Relaxed structures: RuO2

Biaxial strain was applied to RuO2 in the (001) plane. Positive strain is tensile. The atoms and the rest of the lattice relaxed, so that the only stress is the imposed one.

RuO2 (P42/mnm), -3% biaxial strain in the (001) plane, relaxed in PBEsol (our DFT code):
{"group": "P4_2/mnm", "cell": {"a": 4.332, "c": 3.16}, "sites": [["O", "4f", 0.1907, 0.8093, 0.5], ["Ru", "2a", 0, 0, 0]]}

RuO2 (P42/mnm), -3% biaxial strain in the (001) plane, relaxed in PBE (CP2K):
{"group": "P4_2/mnm", "cell": {"a": 4.4, "c": 3.204}, "sites": [["O", "4f", 0.191, 0.809, 0.5], ["Ru", "2a", 0, 0, 0]]}

RuO2 (P42/mnm), -1.5% biaxial strain in the (001) plane, relaxed in PBEsol (our DFT code):
{"group": "P4_2/mnm", "cell": {"a": 4.399, "c": 3.126}, "sites": [["O", "4f", 0.1924, 0.8076, 0.5], ["Ru", "2a", 0, 0, 0]]}

RuO2 (P42/mnm), -1.5% biaxial strain in the (001) plane, relaxed in PBE (CP2K):
{"group": "P4_2/mnm", "cell": {"a": 4.468, "c": 3.171}, "sites": [["O", "4f", 0.1926, 0.8074, 0.5], ["Ru", "2a", 0, 0, 0]]}

RuO2 (P42/mnm), +1.5% biaxial strain in the (001) plane, relaxed in PBEsol (our DFT code):
{"group": "P4_2/mnm", "cell": {"a": 4.533, "c": 3.056}, "sites": [["O", "4f", 0.1955, 0.8045, 0.5], ["Ru", "2a", 0, 0, 0]]}

RuO2 (P42/mnm), +1.5% biaxial strain in the (001) plane, relaxed in r2SCAN (our DFT code):
{"group": "P4_2/mnm", "cell": {"a": 4.546, "c": 3.073}, "sites": [["O", "4f", 0.1961, 0.8039, 0.5], ["Ru", "2a", 0, 0, 0]]}

RuO2 (P42/mnm), +1.5% biaxial strain in the (001) plane, relaxed in PBE (CP2K):
{"group": "P4_2/mnm", "cell": {"a": 4.604, "c": 3.103}, "sites": [["O", "4f", 0.1952, 0.8048, 0.5], ["Ru", "2a", 0, 0, 0]]}

RuO2 (P42/mnm), +3% biaxial strain in the (001) plane, relaxed in PBE (CP2K):
{"group": "P4_2/mnm", "cell": {"a": 4.672, "c": 3.066}, "sites": [["O", "4f", 0.1966, 0.8034, 0.5], ["Ru", "2a", 0, 0, 0]]}

RuO2 (P42/mnm), +3% biaxial strain in the (001) plane, other dimensions held, relaxed in PBE (CP2K):
{"group": "P4_2/mnm", "cell": {"a": 4.672, "c": 3.137}, "sites": [["O", "4f", 0.1943, 0.8057, 0.5], ["Ru", "2a", 0, 0, 0]]}
